Relaxed structures: C28H16S2

Hydrostatic pressure was applied to C28H16S2. The atoms and the lattice relaxed at each pressure.

C28H16S2 (P21/c), relaxed in r2SCAN+D3(BJ):
{"group": "P2_1/c", "cell": {"a": 12.303, "b": 4.671, "c": 16.904, "beta": 110.78}, "sites": [["C", "4e", 0.1129, 0.1634, 0.3131], ["C", "4e", 0.1439, 0.1252, 0.8752], ["C", "4e", 0.1682, 0.5852, 0.0551], ["C", "4e", 0.1703, 0.7303, 0.491], ["C", "4e", 0.1998, 0.0345, 0.2917], ["C", "4e", 0.2601, 0.0324, 0.9114], ["C", "4e", 0.2719, 0.0322, 0.6075], ["C", "4e", 0.2751, 0.6751, 0.4778], ["C", "4e", 0.3183, 0.1122, 0.3298], ["C", "4e", 0.3451, 0.1588, 0.8865], ["C", "4e", 0.3776, 0.6965, 0.0296], ["C", "4e", 0.3796, 0.5259, 0.098], ["C", "4e", 0.4017, 0.5644, 0.8086], ["C", "4e", 0.4813, 0.1015, 0.662], ["H", "4e", 0.0235, 0.0934, 0.2842], ["H", "4e", 0.088, 0.5365, 0.0649], ["H", "4e", 0.1776, 0.6381, 0.7458], ["H", "4e", 0.271, 0.1726, 0.6583], ["H", "4e", 0.3578, 0.7106, 0.7571], ["H", "4e", 0.4324, 0.0768, 0.9118], ["H", "4e", 0.4552, 0.7276, 0.0149], ["H", "4e", 0.4553, 0.2362, 0.1977], ["S", "4e", 0.0534, 0.5428, 0.4203]]}

C28H16S2 (P21/c), relaxed in rVV10:
{"group": "P2_1/c", "cell": {"a": 12.335, "b": 4.669, "c": 16.93, "beta": 110.76}, "sites": [["C", "4e", 0.1111, 0.1628, 0.3123], ["C", "4e", 0.1423, 0.1257, 0.875], ["C", "4e", 0.1672, 0.583, 0.0563], ["C", "4e", 0.1691, 0.7315, 0.4918], ["C", "4e", 0.1983, 0.0335, 0.2906], ["C", "4e", 0.2588, 0.0333, 0.9117], ["C", "4e", 0.2714, 0.0352, 0.6088], ["C", "4e", 0.274, 0.6749, 0.4784], ["C", "4e", 0.3173, 0.1103, 0.3292], ["C", "4e", 0.3441, 0.1605, 0.8867], ["C", "4e", 0.377, 0.6959, 0.0304], ["C", "4e", 0.3794, 0.5234, 0.0991], ["C", "4e", 0.4008, 0.5672, 0.8078], ["C", "4e", 0.4816, 0.1046, 0.663], ["H", "4e", 0.0214, 0.0928, 0.2831], ["H", "4e", 0.0868, 0.5338, 0.0664], ["H", "4e", 0.1757, 0.6389, 0.744], ["H", "4e", 0.2705, 0.1766, 0.66], ["H", "4e", 0.3566, 0.7143, 0.756], ["H", "4e", 0.4318, 0.0787, 0.9125], ["H", "4e", 0.4548, 0.728, 0.0156], ["H", "4e", 0.4558, 0.2322, 0.1992], ["S", "4e", 0.0511, 0.5435, 0.4205]]}

C28H16S2 (P21/c), relaxed in HSE06+D3(BJ):
{"group": "P2_1/c", "cell": {"a": 12.294, "b": 4.687, "c": 16.917, "beta": 110.78}, "sites": [["C", "4e", 0.1141, 0.1665, 0.3137], ["C", "4e", 0.145, 0.1234, 0.8756], ["C", "4e", 0.1688, 0.5889, 0.0552], ["C", "4e", 0.1711, 0.7288, 0.491], ["C", "4e", 0.2009, 0.039, 0.2922], ["C", "4e", 0.2608, 0.0313, 0.9116], ["C", "4e", 0.2721, 0.0278, 0.6076], ["C", "4e", 0.2757, 0.6749, 0.478], ["C", "4e", 0.319, 0.1167, 0.33], ["C", "4e", 0.3456, 0.1562, 0.8866], ["C", "4e", 0.3779, 0.6972, 0.03], ["C", "4e", 0.3796, 0.5287, 0.0981], ["C", "4e", 0.4022, 0.5592, 0.8086], ["C", "4e", 0.4813, 0.0974, 0.6622], ["H", "4e", 0.0249, 0.096, 0.2848], ["H", "4e", 0.0885, 0.5416, 0.065], ["H", "4e", 0.1787, 0.6327, 0.7463], ["H", "4e", 0.271, 0.1666, 0.6585], ["H", "4e", 0.3581, 0.7038, 0.757], ["H", "4e", 0.4329, 0.0744, 0.9118], ["H", "4e", 0.4555, 0.2409, 0.198], ["H", "4e", 0.4557, 0.728, 0.0156], ["S", "4e", 0.0546, 0.5431, 0.4204]]}

C28H16S2 (P21/c), at 1.5 GPa, relaxed in r2SCAN+D3(BJ):
{"group": "P2_1/c", "cell": {"a": 12.022, "b": 4.555, "c": 16.115, "beta": 108.71}, "sites": [["C", "4e", 0.114, 0.1407, 0.3076], ["C", "4e", 0.1427, 0.1409, 0.8713], ["C", "4e", 0.1585, 0.5743, 0.0541], ["C", "4e", 0.1639, 0.7296, 0.4894], ["C", "4e", 0.204, 0.0046, 0.2862], ["C", "4e", 0.2596, 0.047, 0.9087], ["C", "4e", 0.2614, 0.0529, 0.6061], ["C", "4e", 0.2716, 0.67, 0.476], ["C", "4e", 0.3231, 0.0825, 0.3262], ["C", "4e", 0.3477, 0.1809, 0.884], ["C", "4e", 0.3719, 0.5076, 0.0961], ["C", "4e", 0.3736, 0.6928, 0.0276], ["C", "4e", 0.4105, 0.6029, 0.8078], ["C", "4e", 0.4712, 0.1354, 0.66], ["H", "4e", 0.0239, 0.0708, 0.2779], ["H", "4e", 0.0764, 0.5233, 0.0647], ["H", "4e", 0.1837, 0.6739, 0.7391], ["H", "4e", 0.2576, 0.2038, 0.6571], ["H", "4e", 0.3702, 0.738, 0.2568], ["H", "4e", 0.4359, 0.0998, 0.9105], ["H", "4e", 0.4411, 0.191, 0.1936], ["H", "4e", 0.4529, 0.7263, 0.0113], ["S", "4e", 0.0482, 0.5356, 0.4172]]}

C28H16S2 (P21/c), at 1.5 GPa, relaxed in rVV10:
{"group": "P2_1/c", "cell": {"a": 12.206, "b": 4.52, "c": 16.434, "beta": 111.09}, "sites": [["C", "4e", 0.1055, 0.1394, 0.3101], ["C", "4e", 0.1379, 0.1417, 0.8745], ["C", "4e", 0.1658, 0.5712, 0.0593], ["C", "4e", 0.1666, 0.731, 0.494], ["C", "4e", 0.193, 0.0058, 0.2872], ["C", "4e", 0.2558, 0.0466, 0.9119], ["C", "4e", 0.2712, 0.0574, 0.6111], ["C", "4e", 0.272, 0.671, 0.4798], ["C", "4e", 0.3135, 0.0848, 0.3269], ["C", "4e", 0.3414, 0.1789, 0.8862], ["C", "4e", 0.3763, 0.6905, 0.0312], ["C", "4e", 0.3797, 0.504, 0.1004], ["C", "4e", 0.3977, 0.601, 0.8061], ["C", "4e", 0.4832, 0.1371, 0.6638], ["H", "4e", 0.0147, 0.0669, 0.2805], ["H", "4e", 0.0852, 0.5186, 0.0702], ["H", "4e", 0.1698, 0.6729, 0.7393], ["H", "4e", 0.2711, 0.21, 0.6625], ["H", "4e", 0.3528, 0.7418, 0.2543], ["H", "4e", 0.4302, 0.0954, 0.9129], ["H", "4e", 0.4536, 0.7243, 0.0146], ["H", "4e", 0.4572, 0.1892, 0.1993], ["S", "4e", 0.0467, 0.5357, 0.4211]]}

C28H16S2 (P21/c), at 1.5 GPa, relaxed in HSE06+D3(BJ):
{"group": "P2_1/c", "cell": {"a": 12.011, "b": 4.555, "c": 16.115, "beta": 108.83}, "sites": [["C", "4e", 0.1143, 0.1427, 0.3082], ["C", "4e", 0.143, 0.1397, 0.8719], ["C", "4e", 0.1593, 0.5769, 0.0549], ["C", "4e", 0.1645, 0.7287, 0.4899], ["C", "4e", 0.2041, 0.0078, 0.2866], ["C", "4e", 0.2597, 0.0461, 0.9091], ["C", "4e", 0.2621, 0.0498, 0.6069], ["C", "4e", 0.2719, 0.6703, 0.4766], ["C", "4e", 0.323, 0.0858, 0.3265], ["C", "4e", 0.3477, 0.1788, 0.8842], ["C", "4e", 0.3722, 0.5094, 0.0967], ["C", "4e", 0.3738, 0.6928, 0.0282], ["C", "4e", 0.4102, 0.5994, 0.8076], ["C", "4e", 0.472, 0.1331, 0.6605], ["H", "4e", 0.0243, 0.0721, 0.2784], ["H", "4e", 0.0772, 0.5267, 0.0656], ["H", "4e", 0.1836, 0.6701, 0.7395], ["H", "4e", 0.2585, 0.1995, 0.6581], ["H", "4e", 0.3693, 0.7427, 0.2564], ["H", "4e", 0.4359, 0.0975, 0.9107], ["H", "4e", 0.4423, 0.1933, 0.1943], ["H", "4e", 0.4532, 0.7261, 0.0122], ["S", "4e", 0.0488, 0.5358, 0.4178]]}

C28H16S2 (P21/c), at 3 GPa, relaxed in r2SCAN+D3(BJ):
{"group": "P2_1/c", "cell": {"a": 11.905, "b": 4.464, "c": 15.734, "beta": 108.4}, "sites": [["C", "4e", 0.1117, 0.1242, 0.3054], ["C", "4e", 0.1406, 0.1523, 0.8702], ["C", "4e", 0.1561, 0.5672, 0.0551], ["C", "4e", 0.1617, 0.7285, 0.4899], ["C", "4e", 0.2023, 0.5157, 0.7833], ["C", "4e", 0.2583, 0.0573, 0.9081], ["C", "4e", 0.2595, 0.0669, 0.6065], ["C", "4e", 0.2703, 0.6659, 0.4762], ["C", "4e", 0.3222, 0.0635, 0.3242], ["C", "4e", 0.347, 0.1951, 0.8831], ["C", "4e", 0.3708, 0.004, 0.596], ["C", "4e", 0.3728, 0.6914, 0.0274], ["C", "4e", 0.411, 0.6272, 0.8068], ["C", "4e", 0.47, 0.1572, 0.6594], ["H", "4e", 0.021, 0.0531, 0.2757], ["H", "4e", 0.0736, 0.5139, 0.0663], ["H", "4e", 0.1821, 0.6986, 0.7356], ["H", "4e", 0.2554, 0.2256, 0.6575], ["H", "4e", 0.3714, 0.7058, 0.2561], ["H", "4e", 0.4359, 0.1141, 0.9102], ["H", "4e", 0.4385, 0.1616, 0.1917], ["H", "4e", 0.4522, 0.7268, 0.0098], ["S", "4e", 0.0454, 0.53, 0.4168]]}

C28H16S2 (P21/c), at 3 GPa, relaxed in rVV10:
{"group": "P2_1/c", "cell": {"a": 11.985, "b": 4.492, "c": 15.748, "beta": 108.42}, "sites": [["C", "4e", 0.1114, 0.1235, 0.3051], ["C", "4e", 0.1403, 0.153, 0.8701], ["C", "4e", 0.1565, 0.5668, 0.0562], ["C", "4e", 0.1618, 0.7282, 0.4908], ["C", "4e", 0.202, 0.5164, 0.7829], ["C", "4e", 0.2579, 0.0584, 0.9085], ["C", "4e", 0.2598, 0.0683, 0.6075], ["C", "4e", 0.27, 0.6645, 0.4769], ["C", "4e", 0.3219, 0.0624, 0.324], ["C", "4e", 0.3466, 0.1967, 0.8834], ["C", "4e", 0.371, 0.0052, 0.5967], ["C", "4e", 0.3726, 0.6921, 0.0281], ["C", "4e", 0.4105, 0.6287, 0.8066], ["C", "4e", 0.4704, 0.1592, 0.6597], ["H", "4e", 0.0207, 0.052, 0.2754], ["H", "4e", 0.074, 0.5129, 0.0676], ["H", "4e", 0.1815, 0.6993, 0.7348], ["H", "4e", 0.2558, 0.2283, 0.6584], ["H", "4e", 0.3705, 0.7034, 0.256], ["H", "4e", 0.4354, 0.1155, 0.9108], ["H", "4e", 0.4394, 0.1579, 0.1919], ["H", "4e", 0.452, 0.7286, 0.0106], ["S", "4e", 0.0448, 0.5301, 0.4171]]}

C28H16S2 (P21/c), at 3 GPa, relaxed in HSE06+D3(BJ):
{"group": "P2_1/c", "cell": {"a": 11.872, "b": 4.47, "c": 15.7, "beta": 108.28}, "sites": [["C", "4e", 0.1123, 0.1264, 0.3057], ["C", "4e", 0.1409, 0.1506, 0.8704], ["C", "4e", 0.1561, 0.5689, 0.0555], ["C", "4e", 0.1618, 0.7286, 0.4901], ["C", "4e", 0.203, 0.5129, 0.7837], ["C", "4e", 0.2585, 0.0558, 0.9081], ["C", "4e", 0.2592, 0.0645, 0.607], ["C", "4e", 0.2703, 0.6669, 0.4763], ["C", "4e", 0.3227, 0.0662, 0.3243], ["C", "4e", 0.3473, 0.1934, 0.8831], ["C", "4e", 0.3705, 0.0027, 0.5963], ["C", "4e", 0.3727, 0.6905, 0.0276], ["C", "4e", 0.4116, 0.6244, 0.8067], ["C", "4e", 0.4698, 0.1553, 0.6598], ["H", "4e", 0.0215, 0.0553, 0.2759], ["H", "4e", 0.0733, 0.5162, 0.0668], ["H", "4e", 0.1828, 0.6949, 0.7358], ["H", "4e", 0.255, 0.2218, 0.6582], ["H", "4e", 0.3718, 0.7096, 0.2558], ["H", "4e", 0.4363, 0.1123, 0.9101], ["H", "4e", 0.4384, 0.1637, 0.1922], ["H", "4e", 0.4525, 0.7258, 0.0103], ["S", "4e", 0.0457, 0.531, 0.4171]]}

C28H16S2 (P21/c), at 4.5 GPa, relaxed in r2SCAN+D3(BJ):
{"group": "P2_1/c", "cell": {"a": 11.806, "b": 4.397, "c": 15.448, "beta": 107.9}, "sites": [["C", "4e", 0.1108, 0.1122, 0.3037], ["C", "4e", 0.1397, 0.1607, 0.8692], ["C", "4e", 0.1541, 0.5621, 0.0555], ["C", "4e", 0.1602, 0.7278, 0.49], ["C", "4e", 0.202, 0.5311, 0.7812], ["C", "4e", 0.2576, 0.0762, 0.6065], ["C", "4e", 0.2578, 0.0647, 0.9074], ["C", "4e", 0.2695, 0.663, 0.476], ["C", "4e", 0.3223, 0.0491, 0.3224], ["C", "4e", 0.3472, 0.2065, 0.8822], ["C", "4e", 0.3696, 0.0123, 0.5955], ["C", "4e", 0.3723, 0.6907, 0.027], ["C", "4e", 0.4123, 0.6448, 0.8059], ["C", "4e", 0.4681, 0.1727, 0.6588], ["H", "4e", 0.0196, 0.0405, 0.2742], ["H", "4e", 0.0711, 0.5076, 0.0672], ["H", "4e", 0.182, 0.7172, 0.7329], ["H", "4e", 0.2529, 0.2402, 0.6575], ["H", "4e", 0.3739, 0.6824, 0.2554], ["H", "4e", 0.4352, 0.1405, 0.1899], ["H", "4e", 0.4366, 0.1263, 0.9098], ["H", "4e", 0.4521, 0.7278, 0.0085], ["S", "4e", 0.0437, 0.5266, 0.4164]]}

C28H16S2 (P21/c), at 4.5 GPa, relaxed in rVV10:
{"group": "P2_1/c", "cell": {"a": 11.894, "b": 4.43, "c": 15.473, "beta": 108.03}, "sites": [["C", "4e", 0.1105, 0.1118, 0.3034], ["C", "4e", 0.1394, 0.1609, 0.8691], ["C", "4e", 0.1545, 0.562, 0.0565], ["C", "4e", 0.1604, 0.7273, 0.4909], ["C", "4e", 0.2017, 0.5316, 0.7808], ["C", "4e", 0.2573, 0.0652, 0.9077], ["C", "4e", 0.258, 0.0776, 0.6074], ["C", "4e", 0.2693, 0.6617, 0.4768], ["C", "4e", 0.322, 0.0484, 0.3224], ["C", "4e", 0.3466, 0.207, 0.8824], ["C", "4e", 0.3698, 0.013, 0.5963], ["C", "4e", 0.3721, 0.6913, 0.0277], ["C", "4e", 0.4117, 0.6464, 0.806], ["C", "4e", 0.4687, 0.1752, 0.6589], ["H", "4e", 0.0194, 0.039, 0.274], ["H", "4e", 0.0717, 0.5069, 0.0684], ["H", "4e", 0.1815, 0.7179, 0.7324], ["H", "4e", 0.2535, 0.243, 0.6582], ["H", "4e", 0.3727, 0.68, 0.2557], ["H", "4e", 0.436, 0.1262, 0.9104], ["H", "4e", 0.4364, 0.1365, 0.1898], ["H", "4e", 0.4517, 0.7291, 0.0093], ["S", "4e", 0.0432, 0.5262, 0.4165]]}

C28H16S2 (P21/c), at 4.5 GPa, relaxed in HSE06+D3(BJ):
{"group": "P2_1/c", "cell": {"a": 11.767, "b": 4.403, "c": 15.401, "beta": 107.77}, "sites": [["C", "4e", 0.1113, 0.1139, 0.3038], ["C", "4e", 0.1399, 0.1592, 0.8692], ["C", "4e", 0.1537, 0.5637, 0.0558], ["C", "4e", 0.16, 0.7279, 0.49], ["C", "4e", 0.2027, 0.5288, 0.7814], ["C", "4e", 0.257, 0.0744, 0.6068], ["C", "4e", 0.2579, 0.0636, 0.9073], ["C", "4e", 0.2694, 0.6638, 0.4761], ["C", "4e", 0.3229, 0.0514, 0.3224], ["C", "4e", 0.3475, 0.205, 0.882], ["C", "4e", 0.369, 0.0111, 0.5958], ["C", "4e", 0.3721, 0.6897, 0.0272], ["C", "4e", 0.4131, 0.6431, 0.8059], ["C", "4e", 0.4677, 0.1717, 0.659], ["H", "4e", 0.02, 0.0422, 0.2741], ["H", "4e", 0.0703, 0.5097, 0.0675], ["H", "4e", 0.1827, 0.7142, 0.7329], ["H", "4e", 0.2522, 0.2372, 0.6581], ["H", "4e", 0.3746, 0.6847, 0.2553], ["H", "4e", 0.4348, 0.1417, 0.1902], ["H", "4e", 0.4371, 0.1245, 0.9096], ["H", "4e", 0.4522, 0.7269, 0.0089], ["S", "4e", 0.0437, 0.5271, 0.4165]]}

C28H16S2 (P21/c), at 6 GPa, relaxed in r2SCAN+D3(BJ):
{"group": "P2_1/c", "cell": {"a": 11.725, "b": 4.346, "c": 15.215, "beta": 107.54}, "sites": [["C", "4e", 0.11, 0.1023, 0.3022], ["C", "4e", 0.1389, 0.1669, 0.8682], ["C", "4e", 0.1524, 0.558, 0.0557], ["C", "4e", 0.159, 0.7272, 0.4899], ["C", "4e", 0.2017, 0.5431, 0.7792], ["C", "4e", 0.256, 0.084, 0.6063], ["C", "4e", 0.2575, 0.0709, 0.9068], ["C", "4e", 0.2689, 0.6606, 0.4758], ["C", "4e", 0.3224, 0.0379, 0.321], ["C", "4e", 0.3472, 0.2151, 0.8814], ["C", "4e", 0.3687, 0.0185, 0.5951], ["C", "4e", 0.372, 0.69, 0.0265], ["C", "4e", 0.4134, 0.6595, 0.8054], ["C", "4e", 0.4667, 0.1853, 0.6583], ["H", "4e", 0.0185, 0.0303, 0.2729], ["H", "4e", 0.069, 0.5026, 0.0679], ["H", "4e", 0.1817, 0.7318, 0.7305], ["H", "4e", 0.2509, 0.2478, 0.1573], ["H", "4e", 0.3759, 0.6628, 0.2552], ["H", "4e", 0.4326, 0.1235, 0.1882], ["H", "4e", 0.4372, 0.1359, 0.9095], ["H", "4e", 0.4519, 0.7285, 0.0072], ["S", "4e", 0.0423, 0.5236, 0.4159]]}

C28H16S2 (P21/c), at 6 GPa, relaxed in rVV10:
{"group": "P2_1/c", "cell": {"a": 11.814, "b": 4.374, "c": 15.256, "beta": 107.53}, "sites": [["C", "4e", 0.1103, 0.1026, 0.302], ["C", "4e", 0.139, 0.1671, 0.8682], ["C", "4e", 0.1527, 0.5581, 0.0567], ["C", "4e", 0.1591, 0.727, 0.4908], ["C", "4e", 0.2021, 0.5433, 0.7791], ["C", "4e", 0.2561, 0.085, 0.6072], ["C", "4e", 0.2572, 0.0713, 0.9072], ["C", "4e", 0.2687, 0.6591, 0.4767], ["C", "4e", 0.3227, 0.0371, 0.3211], ["C", "4e", 0.3471, 0.2162, 0.8819], ["C", "4e", 0.3686, 0.0192, 0.5959], ["C", "4e", 0.3717, 0.6908, 0.0274], ["C", "4e", 0.4134, 0.6606, 0.8056], ["C", "4e", 0.4668, 0.1875, 0.6581], ["H", "4e", 0.019, 0.0299, 0.2725], ["H", "4e", 0.0694, 0.5021, 0.069], ["H", "4e", 0.1822, 0.7318, 0.7301], ["H", "4e", 0.251, 0.2457, 0.1581], ["H", "4e", 0.3755, 0.6608, 0.2557], ["H", "4e", 0.4332, 0.1195, 0.1878], ["H", "4e", 0.4368, 0.1367, 0.9106], ["H", "4e", 0.4515, 0.7298, 0.0081], ["S", "4e", 0.042, 0.5241, 0.4159]]}
